Crystal record: Sn5Ge4C3 (Cm)

Sn5Ge4C3 was derived from Sn5Ge4Si3 (Cm; itself made from Ge by substitution) by replacing Si by C.

Method
The geometry is from r2SCAN (500 eV cutoff) under symmetry constraints. Values from PBEsol follow a separate relaxation.

Computing times, on virtual CPUs of a shared AMD EPYC server
Method | k-points | One run
r2SCAN | 8×8×3 | 3.2 min on 1 CPU
PBEsol | 8×8×3 | 2.1 min on 1 CPU
r2SCAN+SOC | 8×8×3 | 2.5 min on 4 CPUs
HSE06 | 8×8×3 | 1.7 min on 8 CPUs
HSEsol | 8×8×3 | 2 min on 8 CPUs
One run is the wall time to compute the 12-atom cell from scratch, at fixed geometry with those k-points, plus any analysis of its bands, orbitals and charges, which differs between methods.

An atom moved by 1.4 Å as the cell relaxed, so its bonds may not be those that it was built with. The cell's proportions changed by 62% as it relaxed. The formation energy's elemental references include diamond-cubic C. The density of states is a broadened average over interpolated bands, and can be 20% or more from the value at the Fermi level itself.

Properties
Property | Method and value
Formation energy (eV/atom) | r2SCAN gives 0.518, PBEsol gives 0.450
Volume per atom (Å³) | r2SCAN gives 20.92, PBEsol gives 20.24
Density of states within 0.4 eV of E_F (states/eV per atom) | r2SCAN gives 0.26, PBEsol gives 0.30

It has no band gap in r2SCAN, and the states at the Fermi level are mainly Sn p and Ge p. It has none in HSE06 or HSEsol either. With 10×10×5 k-points in place of 8×8×3, r2SCAN gives a density of states within 0.4 eV of E_F of 0.35 states/eV per atom.

Stability
At 0 K, r2SCAN finds no imaginary vibration at the zone centre, though PBEsol finds it unstable against strain. In r2SCAN it is unstable against its elements.

Structure
The crystal is monoclinic, Cm (No. 8), with a = 17.801 Å, b = 3.239 Å, c = 9.680 Å, β = 115.9°. Its sites are C 2a (0.4562, 0, 0.991), 2a (0.5465, 0, 0.033), 2a (0.2257, 0, 0.034); Ge 2a (0.3814, 0, 0.756), 2a (0.7647, 0, 0.968), 2a (0.0152, 0, 0.358), 2a (0.9192, 0, 0.075); Sn 2a (0.6266, 0, 0.293), 2a (0.7316, 0, 0.665), 2a (0.0887, 0, 0.929), 2a (0.2794, 0, 0.291), 2a (0.9648, 0, 0.607).